Relaxed structures: NiSi

In NiSi, one Si atom in 16 was replaced by Mn or Cd. All runs used one cell of 32 atoms, in which the atoms and the lattice relaxed.

Mn substituting for Si in NiSi (P213), 1 in 16, spin-polarized, relaxed in r2SCAN:
{"group": "R3", "cell": {"a": 12.579, "c": 7.817}, "sites": [["Mn", "3a", 0, 0, 0.4039], ["Ni", "3a", 0, 0, 0.0843], ["Ni", "9b", 0.0032, 0.5024, 0.1003], ["Ni", "9b", 0.0151, 0.6369, 0.6325], ["Ni", "9b", 0.0169, 0.1377, 0.6494], ["Ni", "9b", 0.034, 0.2171, 0.9666], ["Ni", "9b", 0.1757, 0.4564, 0.958], ["Si", "9b", 0.0009, 0.5026, 0.4025], ["Si", "9b", 0.049, 0.8553, 0.2012], ["Si", "9b", 0.0534, 0.3545, 0.197], ["Si", "9b", 0.1378, 0.1183, 0.8683], ["Si", "9b", 0.1546, 0.7007, 0.1947]]}

Mn substituting for Si in NiSi (P213), 1 in 16, spin-polarized, relaxed in PBEsol:
{"group": "R3", "cell": {"a": 12.544, "c": 7.843}, "sites": [["Mn", "3a", 0, 0, 0.4019], ["Ni", "3a", 0, 0, 0.08], ["Ni", "9b", 0.0018, 0.5018, 0.0998], ["Ni", "9b", 0.0107, 0.6377, 0.6279], ["Ni", "9b", 0.0171, 0.1371, 0.6545], ["Ni", "9b", 0.0339, 0.2165, 0.969], ["Ni", "9b", 0.1728, 0.4534, 0.9554], ["Si", "9b", 0.0018, 0.5048, 0.403], ["Si", "9b", 0.0487, 0.8608, 0.2071], ["Si", "9b", 0.0551, 0.357, 0.1972], ["Si", "9b", 0.1397, 0.1203, 0.8702], ["Si", "9b", 0.16, 0.699, 0.1887]]}

Cd substituting for Si in NiSi (P213), 1 in 16, relaxed in r2SCAN:
{"group": "R3", "cell": {"a": 12.645, "c": 7.86}, "sites": [["Cd", "3a", 0, 0, 0.4057], ["Ni", "3a", 0, 0, 0.0833], ["Ni", "9b", 0.0046, 0.5035, 0.102], ["Ni", "9b", 0.0142, 0.6339, 0.6332], ["Ni", "9b", 0.0157, 0.14, 0.6516], ["Ni", "9b", 0.0325, 0.2154, 0.9671], ["Ni", "9b", 0.1745, 0.4526, 0.9558], ["Si", "9b", 0.0011, 0.5035, 0.4015], ["Si", "9b", 0.0514, 0.8532, 0.1949], ["Si", "9b", 0.0529, 0.3544, 0.1959], ["Si", "9b", 0.1378, 0.1186, 0.8674], ["Si", "9b", 0.1504, 0.703, 0.2009]]}

Cd substituting for Si in NiSi (P213), 1 in 16, relaxed in PBEsol:
{"group": "R3", "cell": {"a": 12.647, "c": 7.86}, "sites": [["Cd", "3a", 0, 0, 0.406], ["Ni", "3a", 0, 0, 0.0837], ["Ni", "9b", 0.0041, 0.5034, 0.1014], ["Ni", "9b", 0.0143, 0.6339, 0.6331], ["Ni", "9b", 0.0159, 0.1401, 0.6514], ["Ni", "9b", 0.0326, 0.2154, 0.9676], ["Ni", "9b", 0.1745, 0.4528, 0.9562], ["Si", "9b", 0.001, 0.5034, 0.4018], ["Si", "9b", 0.0514, 0.8538, 0.1957], ["Si", "9b", 0.0527, 0.3547, 0.196], ["Si", "9b", 0.1377, 0.1182, 0.8671], ["Si", "9b", 0.1504, 0.7025, 0.1998]]}
